Relaxed structures: HNiOCl

Films of HNiOCl with (010) faces were cut to different thicknesses. Each has the bulk's composition, and bare surfaces. Indices refer to the conventional cell of the ordered crystal (Cm). On the hexagonal axes of the simpler crystal in which H and O aren't told apart, (010) is of the type {11-20}. The in-plane lattice was held at the bulk's, and all atoms relaxed.

HNiOCl (R3m), spin-polarized, relaxed in PBEsol:
{"group": "R3m", "cell": {"a": 3.246, "c": 16.523}, "sites": [["Cl", "3a", 0, 0, 0.4115], ["H", "3a", 0, 0, 0.5466], ["Ni", "3a", 0, 0, 0.9926], ["O", "3a", 0, 0, 0.6062]]}

The (010) surface of HNiOCl (R3m), 4.9 Å film, spin-polarized, relaxed in PBEsol:
12
Lattice="5.8221 0.0007 0 -1.8232 5.3188 0 0 0 16.2466" pbc="T T F"
Cl -0.249 4.638 6.267
H 3.811 0.344 6.603
O 4.716 0.717 6.676
Ni -0.851 2.563 6.721
Cl 0.945 2.137 8.123
H 2.872 2.927 8.123
O 3.786 3.303 8.123
Ni -1.757 5.273 8.123
Ni -0.851 2.563 9.525
H 3.811 0.344 9.644
O 4.716 0.717 9.571
Cl -0.249 4.638 9.979

The (010) surface of HNiOCl (R3m), 4.9 Å film, spin-polarized, relaxed in r2SCAN:
12
Lattice="5.9562 0.0203 0 -1.8473 5.3708 0 0 0 16.2466" pbc="T T F"
Cl -0.275 4.678 6.198
H 3.922 0.395 6.587
O 4.816 0.748 6.673
Ni -0.862 2.587 6.691
Cl 0.97 2.169 8.123
H 3.012 2.938 8.123
O 3.904 3.32 8.123
Ni -1.81 5.321 8.123
O 4.816 0.748 9.574
Ni -0.862 2.587 9.555
H 3.922 0.395 9.66
Cl -0.275 4.678 10.049

The (010) surface of HNiOCl (R3m), 6.5 Å film, spin-polarized, relaxed in PBEsol:
16
Lattice="5.8221 0.0007 0 -1.8232 5.3188 0 0 0 17.8698" pbc="T T F"
Cl -0.338 4.618 6.197
H 3.735 0.335 6.658
O 4.64 0.71 6.713
Ni 4.934 2.553 6.781
Ni -1.716 5.276 8.02
Cl 0.933 2.17 8.095
H 2.952 2.936 8.257
O 3.875 3.285 8.258
H 3.863 0.276 9.613
O 4.786 0.626 9.612
Cl 0.022 4.83 9.775
Ni -0.805 2.617 9.85
Ni 4.022 5.212 11.089
H 2.824 2.994 11.212
O 3.728 3.369 11.157
Cl 0.573 1.959 11.672

The (010) surface of HNiOCl (R3m), 6.5 Å film, spin-polarized, relaxed in r2SCAN:
16
Lattice="5.9562 0.0203 0 -1.8473 5.3708 0 0 0 17.8698" pbc="T T F"
Cl -0.381 4.654 6.11
H 3.841 0.368 6.642
O 4.729 0.737 6.728
Ni 5.042 2.595 6.756
Ni -1.748 5.326 8.001
Cl 0.965 2.193 8.064
H 3.085 2.985 8.282
O 3.992 3.328 8.252
H 4.009 0.3 9.588
O 4.915 0.643 9.618
Cl 0.041 4.878 9.806
Ni -0.824 2.641 9.869
O 3.805 3.423 11.142
Ni 4.118 5.28 11.114
H 2.918 3.054 11.228
Cl 0.543 1.968 11.759

The (010) surface of HNiOCl (R3m), 8.1 Å film, spin-polarized, relaxed in PBEsol:
20
Lattice="5.8221 0.0007 0 -1.8232 5.3188 0 0 0 19.4931" pbc="T T F"
Cl -0.455 4.589 6.168
H 3.674 0.292 6.758
O 4.57 0.684 6.817
Ni 4.845 2.529 6.78
Cl 0.923 2.184 8.001
Ni -1.716 5.28 8.086
H 2.936 2.932 8.332
O 3.858 3.283 8.302
H 3.985 0.331 9.747
O 4.923 0.633 9.747
Ni -0.687 2.656 9.747
Cl 0.043 4.88 9.747
H 2.936 2.932 11.162
O 3.858 3.283 11.191
Ni -1.716 5.28 11.408
Cl 0.923 2.184 11.492
H 3.674 0.292 12.735
O 4.57 0.684 12.676
Ni 4.845 2.529 12.713
Cl -0.455 4.589 13.325

The (010) surface of HNiOCl (R3m), 8.1 Å film, spin-polarized, relaxed in r2SCAN:
20
Lattice="5.9562 0.0203 0 -1.8473 5.3708 0 0 0 19.4931" pbc="T T F"
Cl -0.532 4.617 6.062
Ni 4.935 2.568 6.748
H 3.763 0.323 6.773
O 4.642 0.711 6.85
Cl 0.954 2.214 7.941
Ni -1.749 5.329 8.066
O 3.977 3.32 8.303
H 3.075 2.972 8.37
H 4.147 0.38 9.747
O 5.074 0.664 9.747
Ni -0.668 2.682 9.747
Cl 0.076 4.934 9.747
H 3.075 2.972 11.123
O 3.977 3.32 11.191
Ni -1.749 5.329 11.427
Cl 0.954 2.214 11.552
O 4.642 0.711 12.643
H 3.763 0.323 12.72
Ni 4.935 2.568 12.745
Cl -0.532 4.617 13.432

The (010) surface of HNiOCl (R3m), 9.7 Å film, spin-polarized, relaxed in PBEsol:
24
Lattice="5.8221 0.0007 0 -1.8232 5.3188 0 0 0 21.1164" pbc="T T F"
Cl -0.603 4.541 6.143
H 3.572 0.254 6.847
Ni 4.732 2.5 6.83
O 4.463 0.657 6.89
Cl 0.88 2.176 7.941
Ni -1.757 5.27 8.085
O 3.835 3.276 8.4
H 2.918 2.925 8.469
Cl 0.106 4.908 9.659
H 4.031 0.339 9.81
O 4.967 0.644 9.784
Ni -0.624 2.674 9.798
Ni 0.287 0.014 11.319
H 3.119 2.998 11.307
O 4.056 3.303 11.333
Cl 1.018 2.249 11.457
H 3.829 0.266 12.647
O 4.747 0.617 12.716
Ni -0.845 2.611 13.031
Cl -0.031 4.835 13.175
O 3.552 3.317 14.226
H 2.661 2.913 14.27
Ni 3.821 5.16 14.287
Cl 0.309 1.882 14.973

The (010) surface of HNiOCl (R3m), 9.7 Å film, spin-polarized, relaxed in r2SCAN:
24
Lattice="5.9562 0.0203 0 -1.8473 5.3708 0 0 0 21.1164" pbc="T T F"
Cl -0.73 4.554 6.026
Ni 4.79 2.529 6.805
H 3.635 0.272 6.893
O 4.508 0.676 6.944
Cl 0.895 2.202 7.851
Ni -1.797 5.317 8.057
O 3.951 3.316 8.416
H 3.056 2.97 8.546
Cl 0.163 4.972 9.628
H 4.214 0.389 9.818
O 5.138 0.678 9.788
Ni -0.589 2.706 9.791
Ni 0.335 0.021 11.325
H 3.29 3.074 11.299
O 4.214 3.364 11.329
Cl 1.087 2.286 11.488
H 3.98 0.284 12.571
O 4.874 0.631 12.701
Ni -0.874 2.632 13.059
Cl -0.029 4.888 13.265
H 2.712 2.957 14.224
O 3.585 3.362 14.172
Ni 3.866 5.215 14.312
Cl 0.194 1.869 15.09
